Relaxed structures: Mn2NF

In Mn2NF, one F atom in 7 was replaced by O or Cl. All runs used one cell of 28 atoms, in which the atoms and the lattice relaxed.

O substituting for F in Mn2NF (R-3m), 1 in 7, spin-polarized, not the ground state, relaxed in PBE:
{"group": "R-3", "cell": {"a": 8.136, "c": 15.8}, "sites": [["F", "18f", 0.0318, 0.7757, 0.6848], ["Mn", "6c", 0, 0, 0.2399], ["Mn", "18f", 0.0381, 0.8123, 0.9051], ["Mn", "18f", 0.0484, 0.8039, 0.4545], ["N", "3b", 0, 0, 0.5], ["N", "18f", 0.0405, 0.8047, 0.1697], ["O", "3a", 0, 0, 0]]}

Cl substituting for F in Mn2NF (R-3m), 1 in 7, spin-polarized, not the ground state, relaxed in PBE:
{"group": "R-3", "cell": {"a": 8.19, "c": 16.453}, "sites": [["Cl", "3b", 0, 0, 0.5], ["F", "18f", 0.0204, 0.2032, 0.1576], ["Mn", "6c", 0, 0, 0.2492], ["Mn", "18f", 0.0353, 0.2129, 0.37], ["Mn", "18f", 0.0483, 0.2351, 0.9368], ["N", "3a", 0, 0, 0], ["N", "18f", 0.0399, 0.2462, 0.6741]]}
